Relaxed structures: MoNi2Si2

Films of MoNi2Si2 with (100) faces were cut to different thicknesses. Each has the bulk's composition, and bare surfaces. Indices refer to the conventional cell of the ordered crystal (P4/mbm). The in-plane lattice was held at the bulk's, and all atoms relaxed.

MoNi2Si2 (P4/mbm), relaxed in PBEsol:
{"group": "P4/mbm", "cell": {"a": 6.72, "c": 2.609}, "sites": [["Mo", "2a", 0, 0, 0], ["Ni", "4h", 0.1435, 0.6435, 0.5], ["Si", "4g", 0.1498, 0.3502, 0]]}

The (100) surface of MoNi2Si2 (P4/mbm), 6.7 Å film, relaxed in r2SCAN:
10
Lattice="6.7328 0 0 0 2.6106 0 0 0 18.3694" pbc="T T F"
Si 0.989 0 6.473
Ni 5.718 1.305 6.682
Mo 3.338 0 7.488
Si 5.781 0 8.521
Ni 1.006 1.305 8.541
Si 2.415 0 9.849
Ni 4.372 1.305 9.828
Mo 6.704 0 10.881
Ni 2.352 1.305 11.687
Si 4.356 0 11.896

The (100) surface of MoNi2Si2 (P4/mbm), 6.7 Å film, relaxed in PBEsol:
10
Lattice="6.7197 0 0 0 2.6095 0 0 0 18.3694" pbc="T T F"
Si 0.994 0 6.466
Ni 5.696 1.305 6.681
Mo 3.334 0 7.499
Si 5.768 0 8.521
Ni 1.008 1.305 8.535
Si 2.408 0 9.848
Ni 4.368 1.305 9.834
Mo 6.694 0 10.871
Ni 2.336 1.305 11.688
Si 4.353 0 11.903

The (100) surface of MoNi2Si2 (P4/mbm), 10.1 Å film, relaxed in r2SCAN:
15
Lattice="6.7328 0 0 0 2.6106 0 0 0 21.727" pbc="T T F"
Si 0.97 0 6.456
Ni 5.696 1.305 6.66
Mo 3.307 0 7.498
Si 5.732 0 8.502
Ni 0.959 1.305 8.518
Si 2.37 0 9.847
Ni 4.343 1.305 9.902
Mo 0 0 10.864
Ni 2.389 1.305 11.825
Si 4.363 0 11.88
Si 1.001 0 13.225
Ni 5.774 1.305 13.209
Mo 3.426 0 14.229
Ni 1.036 1.305 15.067
Si 5.763 0 15.271

The (100) surface of MoNi2Si2 (P4/mbm), 10.1 Å film, relaxed in PBEsol:
15
Lattice="6.7197 0 0 0 2.6095 0 0 0 21.727" pbc="T T F"
Si 0.965 0 6.456
Ni 5.665 1.305 6.662
Mo 3.296 0 7.51
Si 5.715 0 8.506
Ni 0.956 1.305 8.521
Si 2.364 0 9.847
Ni 4.34 1.305 9.906
Mo 0 0 10.864
Ni 2.38 1.305 11.821
Si 4.355 0 11.88
Si 1.004 0 13.221
Ni 5.764 1.305 13.206
Mo 3.424 0 14.217
Ni 1.054 1.305 15.065
Si 5.755 0 15.271

The (100) surface of MoNi2Si2 (P4/mbm), 13.4 Å film, relaxed in r2SCAN:
20
Lattice="6.7328 0 0 0 2.6106 0 0 0 25.0847" pbc="T T F"
Si 0.976 0 6.456
Ni 5.704 1.305 6.66
Mo 3.313 0 7.488
Si 5.748 0 8.499
Ni 0.967 1.305 8.523
Si 2.389 0 9.837
Ni 4.369 1.305 9.887
Mo 0.014 0 10.873
Ni 2.423 1.305 11.801
Si 4.395 0 11.867
Si 1.028 0 13.217
Ni 5.789 1.305 13.283
Mo 3.38 0 14.211
Si 5.755 0 15.248
Ni 1.003 1.305 15.197
Si 2.382 0 16.586
Ni 4.334 1.305 16.562
Mo 6.68 0 17.596
Ni 2.337 1.305 18.425
Si 4.343 0 18.629

The (100) surface of MoNi2Si2 (P4/mbm), 13.4 Å film, relaxed in PBEsol:
20
Lattice="6.7197 0 0 0 2.6095 0 0 0 25.0847" pbc="T T F"
Si 0.976 0 6.459
Ni 5.677 1.305 6.665
Mo 3.307 0 7.503
Si 5.735 0 8.506
Ni 0.968 1.305 8.529
Si 2.385 0 9.841
Ni 4.367 1.305 9.895
Mo 0.016 0 10.875
Ni 2.418 1.305 11.805
Si 4.39 0 11.872
Si 1.03 0 13.213
Ni 5.777 1.305 13.28
Mo 3.376 0 14.21
Si 5.745 0 15.244
Ni 1.007 1.305 15.19
Si 2.375 0 16.579
Ni 4.328 1.305 16.555
Mo 6.667 0 17.581
Ni 2.318 1.305 18.42
Si 4.336 0 18.626

The (100) surface of MoNi2Si2 (P4/mbm), 16.8 Å film, relaxed in r2SCAN:
25
Lattice="6.7328 0 0 0 2.6106 0 0 0 28.4423" pbc="T T F"
Si 0.958 0 6.451
Ni 5.686 1.305 6.654
Mo 3.295 0 7.485
Si 5.731 0 8.492
Ni 0.95 1.305 8.52
Si 2.372 0 9.834
Ni 4.352 1.305 9.882
Mo 6.731 0 10.868
Ni 2.412 1.305 11.807
Si 4.377 0 11.861
Si 1.008 0 13.209
Ni 5.763 1.305 13.268
Mo 3.366 0 14.221
Si 5.725 0 15.233
Ni 0.969 1.305 15.174
Si 2.355 0 16.582
Ni 4.321 1.305 16.635
Mo 0.002 0 17.574
Si 4.361 0 18.608
Ni 2.381 1.305 18.56
Ni 5.783 1.305 19.922
Si 1.002 0 19.95
Mo 3.437 0 20.957
Ni 1.047 1.305 21.788
Si 5.775 0 21.991

The (100) surface of MoNi2Si2 (P4/mbm), 16.8 Å film, relaxed in PBEsol:
25
Lattice="6.7197 0 0 0 2.6095 0 0 0 28.4423" pbc="T T F"
Si 0.955 0 6.458
Ni 5.656 1.305 6.662
Mo 3.286 0 7.503
Si 5.715 0 8.502
Ni 0.948 1.305 8.53
Si 2.366 0 9.842
Ni 4.348 1.305 9.892
Mo 6.718 0 10.873
Ni 2.404 1.305 11.814
Si 4.37 0 11.868
Si 1.007 0 13.209
Ni 5.749 1.305 13.268
Mo 3.36 0 14.221
Si 5.713 0 15.234
Ni 0.97 1.305 15.174
Si 2.35 0 16.574
Ni 4.316 1.305 16.629
Mo 0.002 0 17.569
Si 4.354 0 18.6
Ni 2.371 1.305 18.55
Si 1.004 0 19.94
Ni 5.772 1.305 19.913
Mo 3.433 0 20.939
Ni 1.063 1.305 21.78
Si 5.765 0 21.984
